Relaxed structures: GeO2

Films of GeO2 with (110) faces were cut to different thicknesses. Each has the bulk's composition, and bare surfaces. The in-plane lattice was held at the bulk's, and all atoms relaxed.

The (110) surface of GeO2 (P42/mnm), 6.3 Å film, relaxed in r2SCAN:
12
Lattice="2.8702 0 0 0 6.2375 0 0 0 18.5556" pbc="T T F"
O 0 0 6.361
Ge 1.435 0 7.411
O 1.435 1.955 7.604
O 1.435 4.283 7.604
Ge 0 3.119 7.967
O 0 0 8.811
O 0 3.119 9.744
Ge 0 0 10.588
O 1.435 1.164 10.952
O 1.435 5.073 10.952
Ge 1.435 3.119 11.145
O 0 3.119 12.195

The (110) surface of GeO2 (P42/mnm), 9.4 Å film, relaxed in r2SCAN:
18
Lattice="2.8702 0 0 0 6.2375 0 0 0 21.6853" pbc="T T F"
O 0 0 6.501
Ge 1.435 0 7.574
O 1.435 1.964 7.574
O 1.435 4.274 7.574
Ge 0 3.119 7.831
O 0 0 8.945
O 0 3.119 9.637
Ge 0 0 10.843
O 1.435 1.246 10.843
Ge 1.435 3.119 10.843
O 1.435 4.992 10.843
O 0 3.119 12.048
O 0 0 12.74
Ge 0 3.119 13.854
Ge 1.435 0 14.112
O 1.435 1.964 14.112
O 1.435 4.274 14.112
O 0 0 15.185

The (110) surface of GeO2 (P42/mnm), 12.5 Å film, relaxed in r2SCAN:
24
Lattice="2.8702 0 0 0 6.2375 0 0 0 24.8149" pbc="T T F"
O 0 0 6.434
Ge 1.435 0 7.501
O 1.435 1.962 7.594
O 1.435 4.276 7.594
Ge 0 3.119 7.893
O 0 0 8.875
O 0 3.119 9.692
Ge 0 0 10.72
O 1.435 1.221 10.831
O 1.435 5.017 10.831
Ge 1.435 3.119 10.952
O 0 3.119 12.116
O 0 0 12.699
Ge 1.435 0 13.863
O 1.435 1.898 13.984
O 1.435 4.34 13.984
Ge 0 3.119 14.095
O 0 0 15.123
O 0 3.119 15.94
Ge 0 0 16.922
O 1.435 1.157 17.221
O 1.435 5.081 17.221
Ge 1.435 3.119 17.314
O 0 3.119 18.381

The (110) surface of GeO2 (P42/mnm), 15.6 Å film, relaxed in r2SCAN:
30
Lattice="2.8702 0 0 0 6.2375 0 0 0 27.9446" pbc="T T F"
O 0 0 6.473
Ge 1.435 0 7.541
O 1.435 1.963 7.59
O 1.435 4.275 7.59
Ge 0 3.119 7.87
O 0 0 8.916
O 0 3.119 9.671
Ge 0 0 10.784
O 1.435 1.227 10.851
Ge 1.435 3.119 10.909
O 1.435 5.011 10.851
O 0 3.119 12.077
O 0 0 12.75
Ge 1.435 0 13.972
O 1.435 1.915 13.972
Ge 0 3.119 13.972
O 1.435 4.322 13.972
O 0 0 15.195
O 0 3.119 15.867
Ge 1.435 3.119 17.035
O 1.435 1.227 17.094
O 1.435 5.011 17.094
Ge 0 0 17.161
O 0 3.119 18.274
O 0 0 19.028
Ge 0 3.119 20.075
Ge 1.435 0 20.403
O 1.435 1.963 20.355
O 1.435 4.275 20.355
O 0 0 21.472

The (110) surface of GeO2 (P42/mnm), 15.6 Å film, relaxed in PBEsol:
30
Lattice="2.8842 0 0 0 6.2622 0 0 0 27.9446" pbc="T T F"
O 0 0 6.441
Ge 1.442 0 7.521
O 1.442 1.971 7.554
O 1.442 4.292 7.554
Ge 0 3.131 7.843
O 0 0 8.895
O 0 3.131 9.654
Ge 0 0 10.772
O 1.442 1.23 10.839
O 1.442 5.032 10.839
Ge 1.442 3.131 10.897
O 0 3.131 12.067
O 0 0 12.747
Ge 1.442 0 13.972
O 1.442 1.925 13.972
Ge 0 3.131 13.972
O 1.442 4.337 13.972
O 0 0 15.198
O 0 3.131 15.877
Ge 1.442 3.131 17.048
O 1.442 1.23 17.105
O 1.442 5.032 17.105
Ge 0 0 17.173
O 0 3.131 18.29
O 0 0 19.05
Ge 0 3.131 20.102
Ge 1.442 0 20.424
O 1.442 1.971 20.391
O 1.442 4.292 20.391
O 0 0 21.504
